CoRuGeSi (Pmn21)

CoRuGeSi was derived from CoNiGeSi (Pmn21; itself made from NiGe by substitution) by replacing Ni by Ru.

Method
LDA: plane-wave DFT (VASP), gave the structure
MACE-MPA-0: machine-learned potential, relaxed for itself
r2SCAN: meta-GGA DFT (VASP), relaxed for itself

Computing times, on virtual CPUs of a shared server
Method | k-points | One run
LDA (VASP) | 12×8×7 | 3 min on 8 CPUs
r2SCAN (VASP) | 12×8×7 | 7.3 min on 16 CPUs
MACE-MPA-0 | n/a | under 1 s on 1 CPU
One run is the wall time to compute the 8-atom cell from scratch, at fixed geometry with those k-points, plus any analysis of its bands, orbitals and charges, which differs between methods.

The density of states is a broadened average over interpolated bands, and can be 20% or more from the value at the Fermi level itself. The spins were started parallel, and another order may lie lower.

Structure
Orthorhombic, Pmn21 (No. 31), with a = 2.968 Å, b = 5.600 Å, c = 6.175 Å
Si 2a (0, 0.447, 0.060)
Co 2a (0, 0.261, 0.697)
Ru 2a (0, 0.749, 0.804)
Ge 2a (0, 0.934, 0.439)

Properties
Property | LDA | MACE-MPA-0 | r2SCAN
Formation energy (eV/atom) | −0.433 | −0.382 | n/a
Spin moment per atom (μB) | 0.08 | n/a | 0.22
Volume per atom (Å³) | 12.83 | 13.61 | n/a
Bulk modulus (GPa) | n/a | 164 | n/a
Density of states at E_F (states/eV per atom) | 0.62 | n/a | 0.45

It has no band gap in LDA, and the states at the Fermi level are mainly Co d and Ru d.

Stability
At 0 K, MACE-MPA-0 finds no imaginary vibration in a supercell of 16 atoms.